Relaxed structures: Ca3NSb

A uniaxial stress strained Ca3NSb along [001]. Positive strain is tensile. The atoms and the rest of the lattice relaxed, so that the only stress is the imposed one.

Ca3NSb (Pm-3m), relaxed in PBE+D3 (SIESTA):
{"group": "Pm-3m", "cell": {"a": 4.819}, "sites": [["Ca", "3c", 0, 0.5, 0.5], ["N", "1b", 0.5, 0.5, 0.5], ["Sb", "1a", 0, 0, 0]]}

Ca3NSb (Pm-3m), +1.2% uniaxial strain along [001], relaxed in PBEsol (Quantum ESPRESSO):
{"group": "P4/mmm", "cell": {"a": 4.792, "c": 4.859}, "sites": [["Ca", "1c", 0.5, 0.5, 0], ["Ca", "2e", 0, 0.5, 0.5], ["N", "1d", 0.5, 0.5, 0.5], ["Sb", "1a", 0, 0, 0]]}

Ca3NSb (Pm-3m), +1.2% uniaxial strain along [001], relaxed in PBE (VASP):
{"group": "P4/mmm", "cell": {"a": 4.859, "c": 4.927}, "sites": [["Ca", "1c", 0.5, 0.5, 0], ["Ca", "2e", 0, 0.5, 0.5], ["N", "1d", 0.5, 0.5, 0.5], ["Sb", "1a", 0, 0, 0]]}

Ca3NSb (Pm-3m), +1.2% uniaxial strain along [001], relaxed in PBE+D3 (SIESTA):
{"group": "P4/mmm", "cell": {"a": 4.811, "c": 4.877}, "sites": [["Ca", "1c", 0.5, 0.5, 0], ["Ca", "2e", 0, 0.5, 0.5], ["N", "1d", 0.5, 0.5, 0.5], ["Sb", "1a", 0, 0, 0]]}

Ca3NSb (Pm-3m), +2.4% uniaxial strain along [001], relaxed in PBEsol (Quantum ESPRESSO):
{"group": "P4/mmm", "cell": {"a": 4.783, "c": 4.916}, "sites": [["Ca", "1c", 0.5, 0.5, 0], ["Ca", "2e", 0, 0.5, 0.5], ["N", "1d", 0.5, 0.5, 0.5], ["Sb", "1a", 0, 0, 0]]}

Ca3NSb (Pm-3m), +2.4% uniaxial strain along [001], relaxed in PBE (VASP):
{"group": "P4/mmm", "cell": {"a": 4.85, "c": 4.985}, "sites": [["Ca", "1c", 0.5, 0.5, 0], ["Ca", "2e", 0, 0.5, 0.5], ["N", "1d", 0.5, 0.5, 0.5], ["Sb", "1a", 0, 0, 0]]}

Ca3NSb (Pm-3m), +2.4% uniaxial strain along [001], relaxed in PBE+D3 (SIESTA):
{"group": "P4/mmm", "cell": {"a": 4.803, "c": 4.935}, "sites": [["Ca", "1c", 0.5, 0.5, 0], ["Ca", "2e", 0, 0.5, 0.5], ["N", "1d", 0.5, 0.5, 0.5], ["Sb", "1a", 0, 0, 0]]}

Ca3NSb (Pm-3m), +3.6% uniaxial strain along [001], relaxed in PBEsol (Quantum ESPRESSO):
{"group": "P4/mmm", "cell": {"a": 4.775, "c": 4.974}, "sites": [["Ca", "1c", 0.5, 0.5, 0], ["Ca", "2e", 0, 0.5, 0.5], ["N", "1d", 0.5, 0.5, 0.5], ["Sb", "1a", 0, 0, 0]]}

Ca3NSb (Pm-3m), +3.6% uniaxial strain along [001], relaxed in PBE (VASP):
{"group": "P4/mmm", "cell": {"a": 4.841, "c": 5.044}, "sites": [["Ca", "1c", 0.5, 0.5, 0], ["Ca", "2e", 0, 0.5, 0.5], ["N", "1d", 0.5, 0.5, 0.5], ["Sb", "1a", 0, 0, 0]]}

Ca3NSb (Pm-3m), +3.6% uniaxial strain along [001], relaxed in PBE+D3 (SIESTA):
{"group": "P4/mmm", "cell": {"a": 4.796, "c": 4.992}, "sites": [["Ca", "1c", 0.5, 0.5, 0], ["Ca", "2e", 0, 0.5, 0.5], ["N", "1d", 0.5, 0.5, 0.5], ["Sb", "1a", 0, 0, 0]]}

Ca3NSb (Pm-3m), +3.6% uniaxial strain along [001], other dimensions held, relaxed in PBEsol (Quantum ESPRESSO):
{"group": "P4/mmm", "cell": {"a": 4.801, "c": 4.974}, "sites": [["Ca", "1c", 0.5, 0.5, 0], ["Ca", "2e", 0, 0.5, 0.5], ["N", "1d", 0.5, 0.5, 0.5], ["Sb", "1a", 0, 0, 0]]}

Ca3NSb (Pm-3m), +3.6% uniaxial strain along [001], other dimensions held, relaxed in PBE (VASP):
{"group": "P4/mmm", "cell": {"a": 4.869, "c": 5.044}, "sites": [["Ca", "1c", 0.5, 0.5, 0], ["Ca", "2e", 0, 0.5, 0.5], ["N", "1d", 0.5, 0.5, 0.5], ["Sb", "1a", 0, 0, 0]]}

Ca3NSb (Pm-3m), +3.6% uniaxial strain along [001], other dimensions held, relaxed in PBE+D3 (SIESTA):
{"group": "P4/mmm", "cell": {"a": 4.819, "c": 4.992}, "sites": [["Ca", "1c", 0.5, 0.5, 0], ["Ca", "2e", 0, 0.5, 0.5], ["N", "1d", 0.5, 0.5, 0.5], ["Sb", "1a", 0, 0, 0]]}
